Ti2NbB2 (P4/mbm)

This crystal was derived from Ti2VB2 (P4/mbm) by replacing V by Nb.

We optimised the atoms and lattice with plane-wave r2SCAN, keeping the symmetry. For comparison we relaxed it with the hybrid HSE06, PBEsol and the machine-learned potential PET-MAD-S 1.6.

Computing times, on virtual CPUs of a shared AMD EPYC server
Method | k-points | One run
r2SCAN | 5×5×9 | 22 s on 1 CPU
PBEsol | 5×5×9 | 18 s on 1 CPU
r2SCAN+SOC | 5×5×9 | 53 s on 1 CPU
HSE06 | 5×5×9 | 34 s on 4 CPUs
PET-MAD-S 1.6 | n/a | under 1 s on 1 CPU
One run is the wall time to compute the 10-atom cell from scratch, at fixed geometry with those k-points, plus any analysis of its bands, orbitals and charges, which differs between methods.

The resistivity is only the part that phonons cause in a perfect, ordered crystal, by the Boltzmann equation with harmonic phonons and no thermal expansion. In tests, half of 74 compounds measured 1.1 to 2 times r2SCAN's value, or 1.2 to 2.1 times PBEsol's, in part from their defects. A quarter measured more, carbides often several times as much, and a few about a third less than was computed. The mean over directions is the inverse of the mean conductivity, and is near a polycrystal's value. HSE06 tends to make a metal's bands too wide and its moments too large, so a GGA is often nearer to measurement. The density of states is a broadened average over interpolated bands, and can be 20% or more from the value at the Fermi level itself.

{"space_group": "P4/mbm (No. 127)", "abc_angstrom": [6.136, 6.136, 3.198], "angles": [90, 90, 90], "sites": [["B", "4h", 0.103, 0.397, 0.5], ["Ti", "4g", 0.3193, 0.1807, 0], ["Nb", "2b", 0, 0, 0.5]]}

Property | r2SCAN | HSE06 | PBEsol | PET-MAD-S 1.6
Formation energy (eV/atom) | −0.605 | −0.619 | −0.609 | −0.672
Volume per atom (Å³) | 12.04 | 11.92 | 11.75 | 12.09
Resistivity from phonons at 300 K (mean over directions), in μΩ cm | 27.9 | n/a | 26.1 | n/a
Bulk modulus (GPa) | n/a | n/a | 204 | 176
Density of states at E_F (states/eV per atom) | 0.78 | 0.58 | 0.79 | n/a
Shear modulus (GPa) | n/a | n/a | 126 | 91

It has no band gap in r2SCAN, and the states at the Fermi level are mainly Ti d and Nb d. It has none in HSE06 either.

At 0 K, r2SCAN finds no imaginary vibration in a supercell of 160 atoms.